Relaxed structures: BiSb5Te6

In BiSb5Te6, every Te atom was replaced by S or Se. Each began in the structure of BiSb5Te6, and the atoms and the lattice relaxed within its symmetry.

BiSb5Se6 (P3m1), held on the lattice of BiSb5Te6, relaxed in PBE+D3(BJ) (VASP):
{"group": "P3m1", "cell": {"a": 4.316, "c": 23.444}, "sites": [["Bi", "1a", 0, 0, 0.1538], ["Sb", "1a", 0, 0, 0.8434], ["Sb", "1b", "1/3", "2/3", 0.3081], ["Sb", "1b", "1/3", "2/3", 0.5347], ["Sb", "1c", "2/3", "1/3", 0.4686], ["Sb", "1c", "2/3", "1/3", 0.6943], ["Se", "1a", 0, 0, 0.3696], ["Se", "1a", 0, 0, 0.6322], ["Se", "1b", "1/3", "2/3", 0.0904], ["Se", "1b", "1/3", "2/3", 0.7674], ["Se", "1c", "2/3", "1/3", 0.2342], ["Se", "1c", "2/3", "1/3", 0.9034]]}
